Orthorhombic TaSnSi6C4Ge4 from first principles

This crystal was modelled from SnSi3C2Ge2 (Fmm2; itself made from SiC by substitution) by replacing 50% of the Sn by Pb in an ordered pattern, then replacing Pb by Ta.

Method
r2SCAN: meta-GGA DFT (VASP), gave the structure
HSE06: hybrid DFT (VASP), at the r2SCAN geometry

Computing times, on virtual CPUs of a shared Intel Xeon server
Method | k-points | One run
r2SCAN (VASP) | 5×5×5 | not given
r2SCAN (GPAW) | 5×5×5 | 10 min on 8 CPUs
OFR2 (VASP) | 5×5×5 | not given
rSCAN (VASP) | 5×5×5 | not given
HSE06 (VASP) | 6×6×6 | not given
One run is the wall time to compute the 16-atom cell from scratch, at fixed geometry with those k-points, plus any analysis of its bands, orbitals and charges, which differs between methods. HSE06 (VASP) takes its exact exchange from every second k-point along each axis.

An atom moved by 0.8 Å as the cell relaxed, so its bonds may not be those that it was built with. A machine-learned potential finds that this structure, once disturbed, distorts and gains at least 8 meV per atom. The formation energy's elemental references include diamond-cubic C. HSE06 tends to make a metal's bands too wide and its moments too large, so a GGA is often nearer to measurement. The density of states is a broadened average over interpolated bands, and can be 20% or more from the value at the Fermi level itself.

Structure
The crystal is orthorhombic (Amm2). Its primitive cell in fractional coordinates:
a, b, c = 6.458, 6.417, 6.417 Å; α, β, γ = 107.55°, 90°, 90°
C 0.5 0.722 0.7059
C 0 0.225 0.2311
C 0.5 0.2941 0.278
C 0 0.7689 0.775
Si 0.5 0.5895 0.4105
Si 0 0.0817 0.9183
Si 0.7489 0.6444 0.8297
Si 0.2511 0.1703 0.3556
Si 0.2511 0.6444 0.8297
Si 0.7489 0.1703 0.3556
Ge 0.2729 0.2481 0.7519
Ge 0.7096 0.7851 0.2149
Ge 0.2904 0.7851 0.2149
Ge 0.7271 0.2481 0.7519
Ta 0.5 0.018 0.982
Sn 0 0.605 0.395

Properties
Property | r2SCAN | HSE06
Formation energy (eV/atom) | 0.327 | n/a
Volume per atom (Å³) | 15.84 | n/a
Density of states within 0.4 eV of E_F (states/eV per atom) | 0.28 | 0.21

It has no band gap in r2SCAN. It has none in HSE06 either. The tight-binding model GFN1-xTB disagrees on the density of states within 0.4 eV of E_F, giving 0.47 states/eV per atom.

Stability
At 0 K, the machine-learned potential PET-OMAD-S finds it unstable, with imaginary vibration at the zone centre (down to 106i cm⁻¹). In r2SCAN it is unstable against its elements.